Relaxed structures: Ga2AlBN4

In Ga2AlBN4, every Al atom was replaced by Sc, Y or In. Each began in the structure of Ga2AlBN4, and the atoms and the lattice relaxed within its symmetry.

Ga2ScBN4 (Cm), unstable to distortion according to a learned potential, relaxed in PBEsol:
{"group": "Cm", "cell": {"a": 11.263, "b": 3.089, "c": 5.353, "beta": 115.22}, "sites": [["B", "2a", 0.4903, 0.5, 0.6461], ["Ga", "2a", 0.2596, 0, 0.5959], ["Ga", "2a", 0.4994, 0, 0.1704], ["N", "2a", 0.0386, 0.5, 0.8324], ["N", "2a", 0.0598, 0, 0.4272], ["N", "2a", 0.3158, 0, 0.9787], ["N", "2a", 0.3378, 0.5, 0.5082], ["Sc", "2a", 0.2386, 0.5, 0.0812]]}

Ga2InBN4 (Cm), unstable to distortion according to a learned potential, relaxed in PBEsol:
{"group": "Cm", "cell": {"a": 11.459, "b": 3.106, "c": 5.415, "beta": 116.13}, "sites": [["B", "2a", 0.4901, 0.5, 0.6409], ["Ga", "2a", 0.0005, 0.5, 0.1768], ["Ga", "2a", 0.2619, 0, 0.5986], ["In", "2a", 0.2342, 0.5, 0.0743], ["N", "2a", 0.0331, 0.5, 0.8297], ["N", "2a", 0.0614, 0, 0.4335], ["N", "2a", 0.321, 0, 0.9763], ["N", "2a", 0.3377, 0.5, 0.5099]]}

Ga2ScBN4 (Cm), held on the lattice of Ga2AlBN4, relaxed in PBEsol:
{"group": "Cm", "cell": {"a": 11.041, "b": 3.021, "c": 5.227, "beta": 117.18}, "sites": [["B", "2a", 0.4912, 0.5, 0.6502], ["Ga", "2a", 0.0028, 0.5, 0.1735], ["Ga", "2a", 0.2578, 0, 0.5898], ["N", "2a", 0.0363, 0.5, 0.8325], ["N", "2a", 0.0596, 0, 0.432], ["N", "2a", 0.3171, 0, 0.978], ["N", "2a", 0.336, 0.5, 0.5075], ["Sc", "2a", 0.2394, 0.5, 0.0765]]}
